Crystal record: FeAlNAs (P3m1)

This crystal was derived from GaAlNAs (P3m1; itself made from GaN by substitution) by replacing Ga by Fe.

The geometry is from PBE (VASP, 520 eV cutoff) under symmetry constraints. Values from the machine-learned potential PET-OMat-S and SCAN (VASP) follow a separate relaxation.

Computing times, on virtual CPUs of a shared server
Method | k-points | One run
PBE (VASP) | 11×11×6 | 1.7 min on 1 CPU
SCAN (VASP) | 11×11×6 | 6 min on 1 CPU
PET-OMat-S | n/a | under 1 s on 1 CPU
One run is the wall time to compute the 4-atom cell from scratch, at fixed geometry with those k-points, plus any analysis of its bands, orbitals and charges, which differs between methods.

The density of states is a broadened average over interpolated bands, and can be 20% or more from the value at the Fermi level itself. The Fermi velocity is from interpolated bands, which at times puts it 10 to 20% too low. Bulk FeAlNAs was computed with parallel spins. At its relaxed geometry under PBE, the lower of two antiparallel starts ends about 215 meV per magnetic atom lower, so the moment, gap and stability given are not the ground state's.

Formation energy (eV/atom): PBE gives 0.104, PET-OMat-S gives 0.031
Spin moment per atom (μB): PBE gives 0.91, SCAN gives 1.12
Volume per atom (Å³): PBE gives 15.78, PET-OMat-S gives 15.79, SCAN gives 16.05
Bulk modulus (GPa): PET-OMat-S gives 77
Density of states at E_F (states/eV per atom): PBE gives 0.82, SCAN gives 0.51
Mean Fermi velocity (10⁵ m/s): PBE gives 3.0, SCAN gives 3.3

It has no band gap in PBE, and the states at the Fermi level are mainly Fe d. Local-orbital PBE in the program CP2K has no result, as it didn't converge within the allowed steps.

At 0 K, PET-OMat-S finds no imaginary vibration in a supercell of 16 atoms. In PBE it is unstable against its elements.

The crystal is trigonal (P3m1). Its primitive cell in extended XYZ format, in Å:
4
Lattice="3.4124 0 0 -1.7062 -2.9552 0 0 0 -6.2607" pbc="T T T"
N 0 -1.97 -3.898
Al 0 -1.97 -5.752
Fe 0 0 -3.463
As 0 0 -0.974